Relaxed structures: InSbSe3

In a sheet of InSbSe3, every In atom was replaced by Sc or Ga. Each began in the structure of InSbSe3, and the atoms and the in-plane lattice relaxed within its symmetry.

A sheet of ScSbSe3, relaxed in PBEsol (VASP):
10
Lattice="0 -6.8181 0 3.8919 0 0 0 0 19.6236" pbc="T T F"
Se 0 -4.354 6.494
Se 1.946 -1.241 6.646
Sb 1.946 -5.669 7.872
Sc 0 -2.224 8.137
Se 1.946 -3.409 9.812
Se 0 0 9.812
Sc 0 -4.594 11.486
Sb 1.946 -1.149 11.751
Se 1.946 -5.577 12.978
Se 0 -2.464 13.13

A sheet of GaSbSe3, unstable to distortion according to a learned potential, relaxed in PBEsol (VASP):
10
Lattice="0 -6.7254 0 3.7947 0 0 0 0 19.4757" pbc="T T F"
Se 0 -4.274 6.441
Se 1.897 -1.252 6.607
Sb 1.897 -5.572 7.893
Ga 0 -2.212 7.985
Se 1.897 -3.363 9.738
Se 0 0 9.738
Ga 0 -4.513 11.491
Sb 1.897 -1.154 11.582
Se 1.897 -5.473 12.868
Se 0 -2.452 13.035

A sheet of GaSbSe3, held on the lattice of InSbSe3, relaxed in PBEsol (VASP):
10
Lattice="0 -6.8703 0 3.9463 0 0 0 0 19.7214" pbc="T T F"
Se 0 -4.365 6.681
Se 1.973 -1.273 6.814
Sb 1.973 -5.677 8.09
Ga 0 -2.249 8.102
Se 1.973 -3.435 9.861
Se 0 0 9.861
Ga 0 -4.621 11.619
Sb 1.973 -1.194 11.632
Se 1.973 -5.597 12.908
Se 0 -2.505 13.04
